Computed properties of La2YTiAs4 (P2/m)

This crystal was derived from La2YScAs4 (P2/m) by replacing Sc by Ti.

Structure relaxed by r2SCAN in the program VASP. Also run on that structure: the hybrid HSE06 (VASP). Relaxed separately: PBEsol (VASP) and the machine-learned potential PET-OMat-S.

Computing times, on virtual CPUs of a shared AMD EPYC server
Method | k-points | One run
r2SCAN (VASP) | 6×10×6 | not given
r2SCAN (GPAW) | 6×10×6 | 47 min on 8 CPUs
PBEsol (VASP) | 6×10×6 | not given
HSE06 (VASP) | 6×8×6 | not given
PET-OMat-S | n/a | under 1 s on 1 CPU
One run is the wall time to compute the 8-atom cell from scratch, at fixed geometry with those k-points, plus any analysis of its bands, orbitals and charges, which differs between methods. HSE06 (VASP) takes its exact exchange from every second k-point along each axis.

HSE06 tends to make a metal's bands too wide and its moments too large, so a GGA is often nearer to measurement. The density of states is a broadened average over interpolated bands, and can be 20% or more from the value at the Fermi level itself.

Formation energy (eV/atom): r2SCAN gives −1.547, PBEsol gives −1.319, PET-OMat-S gives −1.308
Volume per atom (Å³): r2SCAN gives 24.86, PBEsol gives 23.93, PET-OMat-S gives 24.92
Bulk modulus (GPa): PET-OMat-S gives 74
Density of states at E_F (states/eV per atom): r2SCAN gives 0.36, HSE06 gives 0.25, PBEsol gives 0.36

It has no band gap in r2SCAN, and the states at the Fermi level are mainly Ti d. It has none in HSE06 either.

At 0 K, PET-OMat-S finds no imaginary vibration in a supercell of 16 atoms.

The crystal is monoclinic (P2/m). Its primitive cell in fractional coordinates:
a, b, c = 7.161, 4.121, 7.138 Å; α, β, γ = 90°, 109.25°, 90°
Ti 0.5 0 0.5
As 0.2751 0 0.7439
As 0.7249 0 0.2561
As 0.2836 0.5 0.2745
As 0.7164 0.5 0.7255
Y 0.5 0.5 0
La 0 0 0
La 0 0.5 0.5